Relaxed structures: CoNi3Si8

One point defect at a time was put into CoNi3Si8: Ni vacancy; Co interstitial. The perfect cell has 24 atoms. Its lattice was held, and the atoms relaxed.

CoNi3Si8 (Pm-3m), relaxed in PW91 (VASP):
{"group": "Pm-3m", "cell": {"a": 5.416}, "sites": [["Co", "1b", 0.5, 0.5, 0.5], ["Ni", "3d", 0, 0, 0.5], ["Si", "8g", 0.252, 0.252, 0.252]]}

A neutral Ni vacancy in CoNi3Si8 (Pm-3m), 24-atom cell, relaxed in PBEsol (Quantum ESPRESSO):
{"group": "I-42m", "cell": {"a": 7.572, "c": 10.708}, "sites": [["Co", "4c", 0, 0.5, 0], ["Ni", "2b", 0, 0, 0.5], ["Ni", "8i", 0.2298, 0.2298, 0.2407], ["Si", "16j", 0.0091, 0.2522, 0.6247], ["Si", "16j", 0.0187, 0.2466, 0.879]]}

A neutral Ni vacancy in CoNi3Si8 (Pm-3m), 24-atom cell, relaxed in PW91 (VASP):
{"group": "I-42m", "cell": {"a": 7.659, "c": 10.832}, "sites": [["Co", "4c", 0, 0.5, 0], ["Ni", "2b", 0, 0, 0.5], ["Ni", "8i", 0.2257, 0.2257, 0.2389], ["Si", "16j", 0.0109, 0.2522, 0.625], ["Si", "16j", 0.0226, 0.2476, 0.8789]]}

A neutral Co interstitial in CoNi3Si8 (Pm-3m), 24-atom cell, relaxed in PBEsol (Quantum ESPRESSO):
{"group": "I4mm", "cell": {"a": 7.572, "c": 10.708}, "sites": [["Co", "2a", 0, 0, 0.0126], ["Co", "4b", 0, 0.5, 0.0099], ["Ni", "2a", 0, 0, 0.5064], ["Ni", "2a", 0, 0, 0.7523], ["Ni", "8c", 0.2499, 0.2499, 0.7604], ["Si", "8d", 0, 0.2488, 0.1344], ["Si", "8d", 0, 0.2529, 0.3846], ["Si", "8d", 0, 0.2543, 0.8926], ["Si", "8d", 0, 0.2604, 0.6301]]}

A neutral Co interstitial in CoNi3Si8 (Pm-3m), 24-atom cell, relaxed in PW91 (VASP):
{"group": "I4mm", "cell": {"a": 7.659, "c": 10.832}, "sites": [["Co", "2a", 0, 0, 0.0246], ["Co", "4b", 0, 0.5, 0.0088], ["Ni", "2a", 0, 0, 0.498], ["Ni", "2a", 0, 0, 0.7371], ["Ni", "8c", 0.2453, 0.2453, 0.7615], ["Si", "8d", 0, 0.2473, 0.8967], ["Si", "8d", 0, 0.2524, 0.1389], ["Si", "8d", 0, 0.2558, 0.3821], ["Si", "8d", 0, 0.2603, 0.6265]]}
